Crystal record: LiSbTi2O6 (R3)

This crystal was modelled from LiSbSn2O6 (R3; itself made from ZnTiO3 by substitution) by replacing Sn by Ti.

We optimised the atoms and lattice with plane-wave PBE in VASP, keeping the symmetry. We then ran the hybrid PBE0 (VASP) on the result. For comparison we relaxed it with the machine-learned potential MACE-MPA-0.

Computing times, on virtual CPUs of a shared server
Method | k-points | One run
PBE (VASP) | 5×5×5 | 96 s on 1 CPU
PBE0 (VASP) | 3×3×3 | 8.8 min on 2 CPUs
MACE-MPA-0 | n/a | under 1 s on 1 CPU
One run is the wall time to compute the 10-atom cell from scratch, at fixed geometry with those k-points, plus any analysis of its bands, orbitals and charges, which differs between methods.

A static permittivity above about 25 can be sensitive to the pseudopotential for Ti. Programs then differ by 10 to 40%, and two that agree can share an error. In PBE, the valence edge lies off the points of symmetry and was only roughly located, which at times puts the hole mass 10% or more off.

data_LiSbTi2O6
_symmetry_space_group_name_H-M 'R3'
_symmetry_Int_Tables_number 146
_cell_length_a 5.418
_cell_length_b 5.418
_cell_length_c 13.881
_cell_angle_alpha 90
_cell_angle_beta 90
_cell_angle_gamma 120
loop_
_atom_site_label
_atom_site_fract_x
_atom_site_fract_y
_atom_site_fract_z
Li1 0 0 0.7066
O1 0.0758 0.3159 0.1094
O2 0.0088 0.5704 0.2696
Ti1 0 0 0.5027
Ti2 0 0 0.996
Sb1 0 0 0.2166

Property | Method and value
Band gap (eV) | PBE gives 2.22, PBE0 gives 4.11
Formation energy (eV/atom) | PBE gives −2.443, MACE-MPA-0 gives −2.572
Volume per atom (Å³) | PBE gives 11.76, MACE-MPA-0 gives 11.89
Mean static permittivity | PBE gives 88.0
Harmonic-mean hole mass (m_e) | PBE gives 2.47
Long-wavelength refractive index | PBE gives 2.55

In PBE the gap is indirect; the valence edge is mainly O p; the conduction edge is mainly Ti d.

At 0 K, PBE finds it unstable against strain, though PBE in the program Quantum ESPRESSO finds no imaginary vibration at the zone centre.